Relaxed structures: YScAlN3

One point defect at a time was put into YScAlN3: Sc vacancy; Al-on-Sc antisite; Li interstitial. The perfect cell has 24 atoms. Its lattice was held, and the atoms relaxed.

A neutral Sc vacancy in YScAlN3 (P3m1), 24-atom cell, relaxed in LDA (VASP):
{"group": "P3m1", "cell": {"a": 6.313, "c": 7.651}, "sites": [["Al", "1c", "2/3", "1/3", 0.3368], ["Al", "3d", 0.1557, 0.3114, 0.3511], ["N", "1a", 0, 0, 0.196], ["N", "1b", "1/3", "2/3", 0.4856], ["N", "1c", "2/3", "1/3", 0.814], ["N", "3d", 0.1787, 0.3574, 0.828], ["N", "3d", 0.3444, 0.1722, 0.4751], ["N", "3d", 0.5039, 0.0078, 0.1962], ["Sc", "3d", 0.0021, 0.5011, 0.6488], ["Y", "1b", "1/3", "2/3", 0.0275], ["Y", "3d", 0.3304, 0.1652, 0.9974]]}

A neutral Al-on-Sc antisite in YScAlN3 (P3m1), 24-atom cell, relaxed in LDA (VASP):
{"group": "P3m1", "cell": {"a": 6.313, "c": 7.651}, "sites": [["Al", "1a", 0, 0, 0.6613], ["Al", "1c", "2/3", "1/3", 0.332], ["Al", "3d", 0.1626, 0.3253, 0.343], ["N", "1a", 0, 0, 0.1942], ["N", "1b", "1/3", "2/3", 0.4873], ["N", "1c", "2/3", "1/3", 0.8166], ["N", "3d", 0.1643, 0.3285, 0.8162], ["N", "3d", 0.3171, 0.1586, 0.4909], ["N", "3d", 0.5014, 0.0027, 0.1978], ["Sc", "3d", 0.0001, 0.5, 0.6478], ["Y", "1b", "1/3", "2/3", 0.0066], ["Y", "3d", 0.3327, 0.1664, 0.005]]}

A neutral Li interstitial in YScAlN3 (P3m1), 24-atom cell, relaxed in LDA (VASP):
{"group": "P3m1", "cell": {"a": 6.313, "c": 7.651}, "sites": [["Al", "1b", "1/3", "2/3", 0.3387], ["Al", "3d", 0.37, 0.185, 0.3515], ["Li", "1a", 0, 0, 0.2683], ["N", "1a", 0, 0, 0.4959], ["N", "1b", "1/3", "2/3", 0.8199], ["N", "1c", "2/3", "1/3", 0.2034], ["N", "3d", 0.1652, 0.3304, 0.2016], ["N", "3d", 0.3359, 0.168, 0.8188], ["N", "3d", 0.5024, 0.0047, 0.4883], ["Sc", "1c", "2/3", "1/3", 0.666], ["Sc", "3d", 0.1675, 0.335, 0.6518], ["Y", "1a", 0, 0, 0.9821], ["Y", "3d", 0.002, 0.501, 0.0099]]}
